Monoclinic InSbSTe2 from first principles

This crystal was derived from BiSbSTe2 (Cm; itself made from Bi2Te3 by substitution) by replacing Bi by In.

How was it computed?
The geometry is from PBEsol (VASP, 450 eV cutoff) under symmetry constraints. Single-point runs followed with the hybrid HSE06 (VASP).

Computing times, on virtual CPUs of a shared AMD EPYC server
Method | k-points | One run
PBEsol (VASP) | 8×5×8 | 2.9 min on 6 CPUs
LAK (VASP) | 8×5×8 | 8 min on 6 CPUs
HSE06 (VASP) | 8×6×8 | 2.8 h on 16 CPUs
One run is the wall time to compute the 10-atom cell from scratch, at fixed geometry with those k-points, plus any analysis of its bands, orbitals and charges, which differs between methods. HSE06 (VASP) takes its exact exchange from every second k-point along each axis.

The formation energy's elemental references include the S8 molecule. HSE06 tends to make a metal's bands too wide and its moments too large, so a GGA is often nearer to measurement. The density of states is a broadened average over interpolated bands, and can be 20% or more from the value at the Fermi level itself.

Where are the atoms?
The crystal is monoclinic (Cm). Its primitive cell in extended XYZ format, in Å:
10
Lattice="0 4.2114 0 -0.8942 0 7.0775 9.3416 -2.1057 -0.0002" pbc="T T T"
S 1.078 2.106 1.428
S 3.151 2.106 6.494
Sb 5.404 0 0.517
Sb 6.627 0 5.585
Te 3.196 0 2.871
Te 8.193 2.106 6.974
Te 1.469 0 5.16
Te 8.882 0 3.302
In 7.052 2.106 2.2
In 4.7 2.106 4.217

What does the calculation predict?
Property | PBEsol | HSE06
Formation energy (eV/atom) | −0.002 | n/a
Volume per atom (Å³) | 27.84 | n/a
Density of states at E_F (states/eV per atom) | 0.47 | 0.36

It has no band gap in PBEsol, and the states at the Fermi level are mainly Te p and S p. It has none in HSE06 either. The machine-learned potential PET-OMat-S has no result, as it relaxes the crystal to another structure.